Computed properties of CrMnB4 (Pmmm)

CrMnB4 was built from NbMnB4 (Pmmm; itself made from MoB2 by substitution) by replacing Nb by Cr.

How was it computed?
We optimised the atoms and lattice with plane-wave PBEsol in VASP, keeping the symmetry. We then ran r2SCAN (our DFT code) on the result. For comparison we relaxed it with the machine-learned potential PET-OMat-S and PBE (our DFT code).

Computing times, on virtual CPUs of a shared Intel Xeon (Granite Rapids) server
Method | k-points | One run
PBEsol (VASP) | 11×11×3 | not given
PBE (our DFT code) | 11×11×3 | 90 s on 1 CPU
r2SCAN (our DFT code) | 11×11×3 | 3.1 min on 2 CPUs
PET-OMat-S | n/a | under 1 s on 1 CPU
One run is the wall time to compute the 12-atom cell from scratch, at fixed geometry with those k-points, plus any analysis of its bands, orbitals and charges, which differs between methods.

The density of states is a broadened average over interpolated bands, and can be 20% or more from the value at the Fermi level itself. The formation energy's elemental references include antiferromagnetic fcc Mn. Bulk CrMnB4 was computed with one antiparallel order, which can lower its symmetry. At its relaxed geometry under PBEsol, the parallel order ends about 25 meV per magnetic atom lower, so the moment, gap and stability given are not the ground state's.

Where are the atoms?
Orthorhombic, Pmmm (No. 47), with a = 2.877 Å, b = 2.969 Å, c = 5.165 Å
B 2t (1/2, 1/2, 0.334), 2s (1/2, 0, 0.168)
Mn 1c (0, 0, 1/2)
Cr 1e (0, 1/2, 0)

What is known of its stability?
At 0 K, PET-OMat-S finds no imaginary vibration in a supercell of 48 atoms.

What does the calculation predict?
Property | Method and value
Formation energy (eV/atom) | PBEsol gives −0.343, PET-OMat-S gives −0.310
Spin moment per atom (μB) | PBEsol gives 0.00, r2SCAN gives 0.29, PBE gives 0.20
Volume per atom (Å³) | PBEsol gives 7.35, PET-OMat-S gives 7.56
Bulk modulus (GPa) | PET-OMat-S gives 248
Density of states within 0.4 eV of E_F (states/eV per atom) | PBEsol gives 0.57, r2SCAN gives 0.34, PBE gives 0.51

It has no band gap in PBEsol, and the states at the Fermi level are mainly Cr d and Mn d.